Relaxed structures: LiGaO2

Biaxial strain was applied to LiGaO2 in the (010) plane. Positive strain is tensile. The atoms and the rest of the lattice relaxed, so that the only stress is the imposed one.

LiGaO2 (Pna21), relaxed in PBE (VASP):
{"group": "Pna2_1", "cell": {"a": 5.463, "b": 6.437, "c": 5.086}, "sites": [["Ga", "4a", 0.0819, 0.126, 0.0043], ["Li", "4a", 0.0825, 0.6245, 0.0007], ["O", "4a", 0.0699, 0.1137, 0.3738], ["O", "4a", 0.0915, 0.6369, 0.3944]]}

LiGaO2 (Pna21), -1% biaxial strain in the (010) plane, relaxed in PBE (VASP):
{"group": "Pna2_1", "cell": {"a": 5.408, "b": 6.493, "c": 5.035}, "sites": [["Ga", "4a", 0.0822, 0.1259, 0.0033], ["Li", "4a", 0.0814, 0.6245, 0.9998], ["O", "4a", 0.069, 0.1136, 0.3759], ["O", "4a", 0.0882, 0.6369, 0.3941]]}

LiGaO2 (Pna21), -0.5% biaxial strain in the (010) plane, relaxed in PBE (VASP):
{"group": "Pna2_1", "cell": {"a": 5.436, "b": 6.464, "c": 5.06}, "sites": [["Ga", "4a", 0.082, 0.126, 0.0038], ["Li", "4a", 0.082, 0.6245, 0.0003], ["O", "4a", 0.0695, 0.1137, 0.3748], ["O", "4a", 0.0898, 0.6369, 0.3942]]}

LiGaO2 (Pna21), +0.5% biaxial strain in the (010) plane, relaxed in PBE (VASP):
{"group": "Pna2_1", "cell": {"a": 5.49, "b": 6.411, "c": 5.111}, "sites": [["Ga", "4a", 0.0816, 0.1261, 0.0049], ["Li", "4a", 0.083, 0.6245, 0.0007], ["O", "4a", 0.0703, 0.1138, 0.3729], ["O", "4a", 0.0932, 0.637, 0.3947]]}

LiGaO2 (Pna21), +1% biaxial strain in the (010) plane, relaxed in PBE (VASP):
{"group": "Pna2_1", "cell": {"a": 5.517, "b": 6.386, "c": 5.137}, "sites": [["Ga", "4a", 0.0815, 0.1261, 0.0054], ["Li", "4a", 0.0835, 0.6245, 0.0009], ["O", "4a", 0.0705, 0.1138, 0.3718], ["O", "4a", 0.0947, 0.6371, 0.3951]]}

LiGaO2 (Pna21), +1% biaxial strain in the (010) plane, other dimensions held, relaxed in PBE (VASP):
{"group": "Pna2_1", "cell": {"a": 5.517, "b": 6.437, "c": 5.137}, "sites": [["Ga", "4a", 0.081, 0.1262, 0.0051], ["Li", "4a", 0.0833, 0.6245, 0.0006], ["O", "4a", 0.0695, 0.1131, 0.3718], ["O", "4a", 0.0946, 0.6379, 0.3958]]}
